Orthorhombic Lu3Pt2CoBi3 from first principles

This crystal was derived from Lu3Pt2NiBi3 (Imm2; itself made from LuPtBi by substitution) by replacing Ni by Co.

How was it computed?
Structure relaxed by PBEsol in the program VASP. Relaxed separately: the machine-learned potential PET-OMat-S.

Computing times, on virtual CPUs of a shared server
Method | k-points | One run
PBEsol (VASP) | 8×8×8 | 3.5 min on 12 CPUs
PET-OMat-S | n/a | under 1 s on 1 CPU
One run is the wall time to compute the 9-atom cell from scratch, at fixed geometry with those k-points, plus any analysis of its bands, orbitals and charges, which differs between methods.

The density of states is a broadened average over interpolated bands, and can be 20% or more from the value at the Fermi level itself. The properties listed below are for a state with no moment on Co.

Where are the atoms?
The crystal is orthorhombic (Imm2). Its primitive cell in fractional coordinates:
a, b, c = 4.578, 6.504, 7.937 Å; α, β, γ = 65.81°, 106.76°, 90°
Co 0 0.7493 0
Lu 0.1642 0.3357 0.3284
Lu 0.8358 0.6642 0.6716
Lu 0.5 0.0011 0
Pt 0.6668 0.0837 0.3337
Pt 0.3332 0.4173 0.6663
Bi 0.1594 0.8286 0.3188
Bi 0.8406 0.1474 0.6812
Bi 0.5 0.5228 0

What is known of its stability?
At 0 K, PET-OMat-S finds no imaginary vibration in a supercell of 72 atoms.

What does the calculation predict?
Method | Formation energy (eV/atom) | Volume per atom (Å³) | Bulk modulus (GPa) | Density of states at E_F (states/eV per atom)
PBEsol | −0.823 | 22.72 | n/a | 0.52
PET-OMat-S | −0.777 | 23.62 | 87 | n/a

It has no band gap in PBEsol.